V2Hf2C3 (R3m)

This crystal was built from Cr2Hf2C3 (R3m; itself made from Nb4C3 by substitution) by replacing Cr by V.

r2SCAN: meta-GGA DFT (VASP), gave the structure
PBEsol: plane-wave DFT (VASP), relaxed for itself
MACE-MPA-0: machine-learned potential, relaxed for itself
SG4: plane-wave DFT (VASP), relaxed for itself

Computing times, on virtual CPUs of a shared Intel Xeon server
Method | k-points | One run
r2SCAN (VASP) | 13×13×13 | not given
PBEsol (VASP) | 13×13×13 | not given
SG4 (VASP) | 13×13×13 | not given
MACE-MPA-0 | n/a | under 1 s on 1 CPU
PBEsol+DMFT (w2dynamics) | 12×12×12 | 17 min on 8 CPUs
One run is the wall time to compute the 7-atom cell from scratch, at fixed geometry with those k-points, plus any analysis of its bands, orbitals and charges, which differs between methods. DMFT's k-points and times are for primitive cells, which can have fewer atoms, and one run covers its bands and all the iterations of its loop.

The formation energy's elemental references include diamond-cubic C. SG4 is a GGA for solids, built on the semiclassical atom's expansion to fourth order. The density of states is a broadened average over interpolated bands, and can be 20% or more from the value at the Fermi level itself.

Property | r2SCAN | PBEsol | MACE-MPA-0 | SG4
Formation energy (eV/atom) | −0.733 | −0.643 | −0.603 | n/a
Volume per atom (Å³) | 11.93 | 11.68 | 11.90 | 11.68
Bulk modulus (GPa) | n/a | n/a | 219 | n/a
Density of states at E_F (states/eV per atom) | 0.46 | 0.53 | n/a | 0.53

It has no band gap in r2SCAN, and the states at the Fermi level are mainly V d. Dynamical mean-field theory (PBEsol+DMFT in w2dynamics; U = 4.9 eV and J = 0.64 eV on V d) describes the paramagnet at 600 K. Such results depend on U and J. The paramagnet is a Fermi liquid. It has a mass enhancement of 1.2 and no large unscreened d moment.

At 0 K, MACE-MPA-0 finds no imaginary vibration in a supercell of 28 atoms.

The crystal is trigonal (R3m). Its primitive cell in POSCAR format:
V2Hf2C3
1.0
0 1.5726 -2.7237
0 -3.1451 0
-9.7492 0 1.8158
C V Hf
3 2 2
Direct
0.4921 0.2461 0.7382
0.0145 0.0073 0.0218
0.5094 0.7547 0.2641
0.7548 0.3774 0.1322
0.234 0.117 0.351
0.2558 0.6279 0.8837
0.7394 0.8697 0.6091